Crystal record: PtNi5 (P2/m)

The starting structure is that of Ni (Fm-3m), with 1/6 of the Ni replaced by Pt in one ordered arrangement.

The geometry is from PBE (VASP, 450 eV cutoff) under symmetry constraints. Single-point runs followed with TPSS (VASP). Values from the machine-learned potential MACE-MPA-0 follow a separate relaxation.

Computing times, on virtual CPUs of a shared server
Method | k-points | One run
PBE (VASP) | 9×15×7 | 2.8 min on 8 CPUs
TPSS (VASP) | 9×15×7 | 13 min on 16 CPUs
MACE-MPA-0 | n/a | under 1 s on 1 CPU
One run is the wall time to compute the 6-atom cell from scratch, at fixed geometry with those k-points, plus any analysis of its bands, orbitals and charges, which differs between methods.

The density of states is a broadened average over interpolated bands, and can be 20% or more from the value at the Fermi level itself. Bulk PtNi5 was computed with parallel spins. At its relaxed geometry under PBE, one antiparallel start ends about 50 meV per magnetic atom higher, and no other order was tried. The k-mesh alone can make changes of about 3% in the density of states, so its trend here is hardly resolved.

Property | Method and value
Formation energy (eV/atom) | PBE gives −0.019, MACE-MPA-0 gives −0.016
Spin moment per atom (μB) | PBE gives 0.59, TPSS gives 0.61
Volume per atom (Å³) | PBE gives 11.85, MACE-MPA-0 gives 11.87
Bulk modulus (GPa) | MACE-MPA-0 gives 219
Density of states at E_F (states/eV per atom) | PBE gives 1.67, TPSS gives 1.51

It has no band gap in PBE, and the states at the Fermi level are mainly Ni d.

At 0 K, MACE-MPA-0 finds no imaginary vibration in a supercell of 48 atoms.

data_PtNi5
_symmetry_space_group_name_H-M 'P2/m'
_symmetry_Int_Tables_number 10
_cell_length_a 4.39
_cell_length_b 2.605
_cell_length_c 6.214
_cell_angle_alpha 90
_cell_angle_beta 90.76
_cell_angle_gamma 90
loop_
_atom_site_label
_atom_site_fract_x
_atom_site_fract_y
_atom_site_fract_z
Ni1 0.3379 0 0.6613
Ni2 0.1712 0.5 0.3432
Ni3 0.5 0.5 0
Pt1 0 0 0